Tetragonal Pb4MgSe5 from first principles

This crystal was derived from Pb4CdS5 (I4) by replacing Cd by Mg, then replacing S by Se.

We optimised the atoms and lattice with plane-wave r2SCAN in VASP, keeping the symmetry. We then ran the hybrid HSE06 (VASP) on the result. For comparison we relaxed it with PBEsol (VASP) and the machine-learned potential PET-MAD-S 1.6.

Computing times, on virtual CPUs of a shared Intel Xeon server
Method | k-points | One run
r2SCAN (VASP) | 5×5×5 | not given
PBEsol (VASP) | 5×5×5 | not given
GLLB-SC (GPAW) | 5×5×5 | 2.7 min on 2 CPUs
TASK (VASP) | 5×5×5 | not given
HSE06 (VASP) | 3×3×3 | not given
PET-MAD-S 1.6 | n/a | under 1 s on 1 CPU
One run is the wall time to compute the 10-atom cell from scratch, at fixed geometry with those k-points, plus any analysis of its bands, orbitals and charges, which differs between methods.

Spin-orbit coupling is left out of the properties listed below, though the crystal holds Pb.

The crystal is tetragonal, I4 (No. 79), with a = 9.550 Å, c = 6.139 Å. Its sites are Se 2a (0, 0, 0.025), 8c (0.404, 0.227, 0.009); Mg 2a (0, 0, 0.467); Pb 8c (0.101, 0.298, 0.001). Mg has 6 Se at 2.71 to 3.43 Å; Pb has 6 Se at 2.97 to 3.29 Å.

Band gap (eV): r2SCAN gives 1.20, HSE06 gives 1.38, PBEsol gives 0.71
Formation energy (eV/atom): r2SCAN gives −0.807, PBEsol gives −0.657, PET-MAD-S 1.6 gives −0.813
Volume per atom (Å³): r2SCAN gives 27.99, PBEsol gives 27.00, PET-MAD-S 1.6 gives 28.03
Bulk modulus (GPa): PET-MAD-S 1.6 gives 44
Harmonic-mean electron mass (m_e): r2SCAN gives 0.217, PBEsol gives 0.184
Harmonic-mean hole mass (m_e): r2SCAN gives 0.26, PBEsol gives 0.20

In r2SCAN the gap is indirect; the valence edge is mainly Se p and Pb s; the conduction edge is mainly Pb p and Se s. TASK in the program VASP disagrees on the band gap, giving 1.93 eV. GLLB-SC in the program GPAW disagrees on the band gap, giving 1.75 eV.

At 0 K, PET-MAD-S 1.6 finds a vibration that is very soft or unstable.